Relaxed structures: Mg2SSe

In Mg2SSe, a fraction x of the S atoms was replaced by Te. Every composition used one cell of 16 atoms with 4 of these sites, and the atoms and the lattice relaxed.

Mg4TeSSe2 (P2/m), relaxed in PBEsol (VASP):
{"group": "P2/m", "cell": {"a": 6.742, "b": 3.899, "c": 6.749, "beta": 109.35}, "sites": [["Mg", "2m", 0.2427, 0, 0.7343], ["Mg", "2n", 0.2508, 0.5, 0.2615], ["S", "1g", 0.5, 0, 0.5], ["Se", "1a", 0, 0, 0], ["Se", "1f", 0, 0.5, 0.5], ["Te", "1e", 0.5, 0.5, 0]]}

Mg2TeSe (R-3m), relaxed in PBEsol (VASP):
{"group": "R-3m", "cell": {"a": 4.017, "c": 19.698}, "sites": [["Mg", "6c", 0, 0, 0.2557], ["Se", "3a", 0, 0, 0], ["Te", "3b", 0, 0, 0.5]]}
